Triclinic TaNb3S10 from first principles

TaNb3S10 was built from Ta2O5 (C2/c) by replacing O by S, then replacing 75% of the Ta by Nb in an ordered pattern.

Method
VASP relaxed the cell in r2SCAN, with PBE PAW potentials (S, Nb_sv, Ta_pv), a 450 eV cutoff, Gaussian smearing of 0.02 eV. That geometry also served for G0W0@PBE (VASP).

Computing times, on virtual CPUs of a shared AMD EPYC server
Method | k-points | One run
r2SCAN (VASP) | 4×4×4 | 4.1 min on 16 CPUs
mBJ (VASP) | 4×4×4 | 37 min on 4 CPUs
HSE06 (VASP) | 3×3×2 | 13 min on 16 CPUs
G0W0@PBE (VASP) | 3×3×2 | 35 min on 16 CPUs
evGW0@r2SCAN (VASP) | 2×2×2 | 23 min on 16 CPUs
One run is the wall time to compute the 14-atom cell from scratch, at fixed geometry with those k-points, plus any analysis of its bands, orbitals and charges, which differs between methods.

The G0W0@PBE k-mesh misses a band edge, which was reached by a step of 0.11 eV along the r2SCAN bands. The formation energy's elemental references include the S8 molecule.

Structure
The crystal is triclinic (P1). Its primitive cell in POSCAR format:
TaNb3S10
1.0
7.6019 -3.1698 -0.2124
7.5931 3.1468 -0.1951
-1.7926 0.0211 6.6176
S Nb Ta
10 3 1
Direct
0.9031 0.0958 0.7511
0.0953 0.9051 0.2486
0.6932 0.5085 0.4762
0.3072 0.4913 0.5236
0.4923 0.3046 0.0224
0.5084 0.6956 0.9758
0.1079 0.2992 0.144
0.8923 0.7016 0.8558
0.7005 0.8933 0.3581
0.3006 0.1069 0.6438
0.845 0.435 0.8504
0.1554 0.5644 0.1496
0.4336 0.8464 0.3489
0.5654 0.1524 0.6517

Properties
Band gap (eV): r2SCAN gives 0.54, G0W0@PBE gives 0.93
Formation energy (eV/atom): r2SCAN gives −0.895
Volume per atom (Å³): r2SCAN gives 22.52
Harmonic-mean electron mass (m_e): r2SCAN gives 0.268

In r2SCAN the gap is indirect; the valence edge is mainly S p; the conduction edge is mainly Nb d. The self-consistent evGW0@r2SCAN in the program VASP gives a band gap of 1.00 eV. PBEsol in the program GPAW disagrees on the volume per atom, giving 20.25 Å³. The machine-learned potential PET-OMAD-S disagrees on the volume per atom, giving 20.36 Å³.

Stability
At 0 K, the machine-learned potential PET-OMAD-S finds no imaginary vibration in a supercell of 28 atoms.